Crystal record: MgV2TaO6 (R3)

The starting structure is a calculated one from the Alexandria database (agm004952218).

How was it computed?
We optimised the atoms and lattice with plane-wave r2SCAN in VASP, keeping the symmetry. We then ran the hybrid HSE06 (VASP) on the result. For comparison we relaxed it with PBEsol (GPAW).

Computing times, on virtual CPUs of a shared Intel Xeon server
Method | k-points | One run
r2SCAN (VASP) | 8×8×8 | not given
r2SCAN (GPAW) | 8×8×8 | 20 min on 8 CPUs
PBEsol (GPAW) | 8×8×8 | 5.1 min on 8 CPUs
r2SCAN-L (VASP) | 8×8×8 | not given
HSE06 (VASP) | 4×4×4 | not given
RPA@r2SCAN (VASP) | n/a | not given
One run is the wall time to compute the 10-atom cell from scratch, at fixed geometry with those k-points, plus any analysis of its bands, orbitals and charges, which differs between methods. The RPA's time for a cell covers about twenty starts of its program, on the primitive cell and several k-meshes, which count as one run.

The density of states is a broadened average over interpolated bands, and can be 20% or more from the value at the Fermi level itself. Bulk MgV2TaO6 was computed with parallel spins. At its relaxed geometry under PBEsol, one antiparallel start ends within 15 meV per magnetic atom, so the true order is left open.

What does the calculation predict?
Property | r2SCAN | HSE06 | PBEsol
Band gap (eV) | 0.12 | 1.08 | 0.00
Formation energy (eV/atom) | −2.846 | n/a | −2.478
Spin moment per atom (μB) | 0.50 | 0.50 | 0.50
Volume per atom (Å³) | 10.72 | n/a | 10.59
Density of states at E_F (states/eV per atom) | n/a | n/a | 0.59

The r2SCAN gap is so narrow that the bands may be crossed or inverted. PBEsol+DMFT in the program w2dynamics has no result, as it moved more charge than its fixed density allows.

What is known of its stability?
At 0 K, the machine-learned potential CHGNet 0.3.0 finds no imaginary vibration at the zone centre. The RPA's numerical error is about 5 meV per atom in a crystal with a clear gap and 15 in one without (40 in a magnetic metal), or at times three times that, so it doesn't resolve smaller differences. In RPA@r2SCAN (VASP), at the r2SCAN geometry, this crystal's formation energy from the elements is −2.710 eV/atom.

Where are the atoms?
data_MgV2TaO6
_symmetry_space_group_name_H-M 'R3'
_symmetry_Int_Tables_number 146
_cell_length_a 5.128
_cell_length_b 5.128
_cell_length_c 14.128
_cell_angle_alpha 90
_cell_angle_beta 90
_cell_angle_gamma 120
loop_
_atom_site_label
_atom_site_fract_x
_atom_site_fract_y
_atom_site_fract_z
O1 0.3557 0.0148 0.2259
O2 0.3323 0.369 0.0616
Mg1 0 0 0.9988
V1 0 0 0.297
V2 0 0 0.795
Ta1 0 0 0.4951